Relaxed structures: Sc5In2N7

Biaxial strain was applied to Sc5In2N7 in the (0001) plane. Positive strain is tensile. Indices refer to the conventional cell of the ordered crystal (R-3m). On the cubic axes of the simpler crystal in which Sc and In aren't told apart, (0001) is of the type {111}. The atoms and the rest of the lattice relaxed, so that the only stress is the imposed one.

Sc5In2N7 (R-3m), relaxed in PBE (VASP):
{"group": "R-3m", "cell": {"a": 3.246, "c": 55.057}, "sites": [["In", "6c", 0, 0, 0.4284], ["N", "3b", 0, 0, 0.5], ["N", "6c", 0, 0, 0.0699], ["N", "6c", 0, 0, 0.213], ["N", "6c", 0, 0, 0.3569], ["Sc", "3a", 0, 0, 0], ["Sc", "6c", 0, 0, 0.143], ["Sc", "6c", 0, 0, 0.2861]]}

Sc5In2N7 (R-3m), +0.75% biaxial strain in the (0001) plane, relaxed in PBE (VASP):
{"group": "R-3m", "cell": {"a": 3.271, "c": 54.859}, "sites": [["In", "6c", 0, 0, 0.4284], ["N", "3b", 0, 0, 0.5], ["N", "6c", 0, 0, 0.0699], ["N", "6c", 0, 0, 0.213], ["N", "6c", 0, 0, 0.3569], ["Sc", "3a", 0, 0, 0], ["Sc", "6c", 0, 0, 0.143], ["Sc", "6c", 0, 0, 0.2861]]}

Sc5In2N7 (R-3m), +1.5% biaxial strain in the (0001) plane, relaxed in PBE (VASP):
{"group": "R-3m", "cell": {"a": 3.295, "c": 54.663}, "sites": [["In", "6c", 0, 0, 0.4284], ["N", "3b", 0, 0, 0.5], ["N", "6c", 0, 0, 0.0699], ["N", "6c", 0, 0, 0.213], ["N", "6c", 0, 0, 0.3569], ["Sc", "3a", 0, 0, 0], ["Sc", "6c", 0, 0, 0.143], ["Sc", "6c", 0, 0, 0.2861]]}

Sc5In2N7 (R-3m), +2.25% biaxial strain in the (0001) plane, relaxed in PBE (VASP):
{"group": "R-3m", "cell": {"a": 3.319, "c": 54.467}, "sites": [["In", "6c", 0, 0, 0.4284], ["N", "3b", 0, 0, 0.5], ["N", "6c", 0, 0, 0.0699], ["N", "6c", 0, 0, 0.213], ["N", "6c", 0, 0, 0.3569], ["Sc", "3a", 0, 0, 0], ["Sc", "6c", 0, 0, 0.143], ["Sc", "6c", 0, 0, 0.2861]]}

Sc5In2N7 (R-3m), +2.25% biaxial strain in the (0001) plane, other dimensions held, relaxed in PBE (VASP):
{"group": "R-3m", "cell": {"a": 3.319, "c": 55.057}, "sites": [["In", "6c", 0, 0, 0.4284], ["N", "3b", 0, 0, 0.5], ["N", "6c", 0, 0, 0.0698], ["N", "6c", 0, 0, 0.2129], ["N", "6c", 0, 0, 0.3569], ["Sc", "3a", 0, 0, 0], ["Sc", "6c", 0, 0, 0.143], ["Sc", "6c", 0, 0, 0.2861]]}
